Relaxed structures: CoNiSi2

A uniaxial stress strained CoNiSi2 along [100]. Positive strain is tensile. The atoms and the rest of the lattice relaxed, so that the only stress is the imposed one.

CoNiSi2 (P21), -1% uniaxial strain along [100], relaxed in PBEsol (VASP):
{"group": "P2_1", "cell": {"a": 4.369, "b": 4.434, "c": 4.439, "beta": 90.2}, "sites": [["Co", "2a", 0.105, 0.852, 0.8473], ["Ni", "2a", 0.4005, 0.6465, 0.3527], ["Si", "2a", 0.0923, 0.347, 0.6587], ["Si", "2a", 0.4017, 0.1544, 0.1519]]}

CoNiSi2 (P21), -2% uniaxial strain along [100], relaxed in PBEsol (VASP):
{"group": "P2_1", "cell": {"a": 4.325, "b": 4.448, "c": 4.454, "beta": 90.15}, "sites": [["Co", "2a", 0.1048, 0.8525, 0.8462], ["Ni", "2a", 0.4001, 0.646, 0.3519], ["Si", "2a", 0.0929, 0.3477, 0.6594], ["Si", "2a", 0.4017, 0.1538, 0.1522]]}

CoNiSi2 (P21), -3% uniaxial strain along [100], relaxed in PBEsol (VASP):
{"group": "P2_1", "cell": {"a": 4.281, "b": 4.463, "c": 4.469, "beta": 90.1}, "sites": [["Co", "2a", 0.1047, 0.853, 0.8451], ["Ni", "2a", 0.3996, 0.6455, 0.3511], ["Si", "2a", 0.0934, 0.3484, 0.6602], ["Si", "2a", 0.4017, 0.1531, 0.1525]]}

CoNiSi2 (P21), -3% uniaxial strain along [100], other dimensions held, relaxed in PBEsol (VASP):
{"group": "P2_1", "cell": {"a": 4.281, "b": 4.421, "c": 4.423, "beta": 90.23}, "sites": [["Co", "2a", 0.1041, 0.8523, 0.8455], ["Ni", "2a", 0.4004, 0.6462, 0.351], ["Si", "2a", 0.0932, 0.3483, 0.6595], ["Si", "2a", 0.4018, 0.1532, 0.1523]]}
